CuScGeS4 (I-4)

CuScGeS4 was modelled from CuInGeS4 (I-4) by replacing In by Sc.

Method
Structure relaxed by PBEsol in our DFT code. Also run on that structure: the hybrid HSE06 (VASP). Relaxed separately: the machine-learned potential PET-OMat-S and r2SCAN (our DFT code).

Computing times, on virtual CPUs of a shared AMD EPYC server
Method | k-points | One run
PBEsol (our DFT code) | 6×6×6 | 25 s on 1 CPU
r2SCAN (our DFT code) | 6×6×6 | 29 s on 1 CPU
TASK (GPAW) | 6×6×6 | not given
HSE06 (VASP) | 3×3×3 | not given
DD-RSH-CAM (our DFT code) | 3×3×3 | 49 s on 1 CPU
PET-OMat-S | n/a | under 1 s on 1 CPU
One run is the wall time to compute the 7-atom cell from scratch, at fixed geometry with those k-points, plus any analysis of its bands, orbitals and charges, which differs between methods. One run of DD-RSH-CAM (our DFT code) leaves out the run for its permittivity.

The formation energy's elemental references include the S8 molecule.

Structure
data_CuScGeS4
_symmetry_space_group_name_H-M 'I-4'
_symmetry_Int_Tables_number 82
_cell_length_a 5.535
_cell_length_b 5.535
_cell_length_c 10.032
_cell_angle_alpha 90
_cell_angle_beta 90
_cell_angle_gamma 90
loop_
_atom_site_label
_atom_site_fract_x
_atom_site_fract_y
_atom_site_fract_z
S1 0.273 0.255 0.3689
Cu1 0 0 0
Ge1 0.5 0 0.25
Sc1 0 0 0.5

Sc has 4 S at 2.45 Å; Cu has 4 S at 2.27 Å; Ge has 4 S at 2.23 Å.

Properties
Band gap (eV): PBEsol gives 1.24, HSE06 gives 2.43, r2SCAN gives 1.49
Formation energy (eV/atom): PBEsol gives −0.814, PET-OMat-S gives −0.796, r2SCAN gives −0.958
Volume per atom (Å³): PBEsol gives 21.95, PET-OMat-S gives 23.16, r2SCAN gives 22.66
Mean static permittivity: PBEsol gives 10.5, r2SCAN gives 9.4
Bulk modulus (GPa): PBEsol gives 38, PET-OMat-S gives 38, r2SCAN gives 41
Harmonic-mean electron mass (m_e): PBEsol gives 1.149, r2SCAN gives 1.176
Harmonic-mean hole mass (m_e): PBEsol gives 2.28
Long-wavelength refractive index: PBEsol gives 2.76, r2SCAN gives 2.56

In PBEsol the gap is indirect; the valence edge is mainly S p and Cu d.

Stability
At 0 K, PBEsol finds no imaginary vibration at the zone centre.